RbPbSbBr4Cl2 (C2)

RbPbSbBr4Cl2 was derived from RbPbSbCl6 (P312) by replacing 66.7% of the Cl by Br in an ordered pattern.

HSE06: hybrid DFT (our DFT code), gave the structure
r2SCAN: meta-GGA DFT (our DFT code), relaxed for itself
PET-MAD-S 1.6: machine-learned potential, relaxed for itself

Computing times, on virtual CPUs of a shared AMD EPYC server
Method | k-points | One run
HSE06 (our DFT code) | 4×4×4 | 2.6 min on 2 CPUs
r2SCAN (our DFT code) | 4×4×4 | 81 s on 1 CPU
revTPSS (VASP) | 4×4×4 | not given
DD-r2SCANH (VASP) | 2×2×2 | not given
PET-MAD-S 1.6 | n/a | under 1 s on 1 CPU
One run is the wall time to compute the 9-atom cell from scratch, at fixed geometry with those k-points, plus any analysis of its bands, orbitals and charges, which differs between methods. One run of DD-r2SCANH (VASP) leaves out the run for its permittivity.

Spin-orbit coupling is left out of the properties listed below, though the crystal holds Pb and Sb. The formation energy's elemental references include the Br2 molecule.

Monoclinic, C2 (No. 5), with a = 7.417 Å, b = 13.100 Å, c = 7.442 Å, β = 92.3°
Br 4c (0.153, 0.1916, 0.271), 4c (0.119, 0.4919, 0.271)
Cl 4c (0.193, 0.8241, 0.302)
Rb 2a (0, 0.9813, 0)
Sb 2b (0, 0.3352, 1/2)
Pb 2b (0, 0.6685, 1/2)

Rb has 4 Br at 3.54 to 3.57 and 2 Cl at 3.33 Å; Sb has 4 Br at 2.81 to 2.83 and 2 Cl at 2.66 Å; Pb has 4 Br at 3.03 to 3.04 and 2 Cl at 2.92 Å.

Property | Method and value
Band gap (eV) | HSE06 gives 3.49, r2SCAN gives 3.10
Formation energy (eV/atom) | HSE06 gives −1.171, r2SCAN gives −1.288, PET-MAD-S 1.6 gives −1.299
Volume per atom (Å³) | HSE06 gives 40.14, r2SCAN gives 39.13, PET-MAD-S 1.6 gives 39.22
Bulk modulus (GPa) | PET-MAD-S 1.6 gives 12
Harmonic-mean electron mass (m_e) | r2SCAN gives 0.722

In HSE06 the gap is direct. Local-orbital LDA in the program CP2K disagrees on the volume per atom, giving 34.92 Å³. The hybrid DD-r2SCANH in the program VASP disagrees on the band gap, giving 4.66 eV.

At 0 K, HSE06 finds a vibration that is very soft or unstable.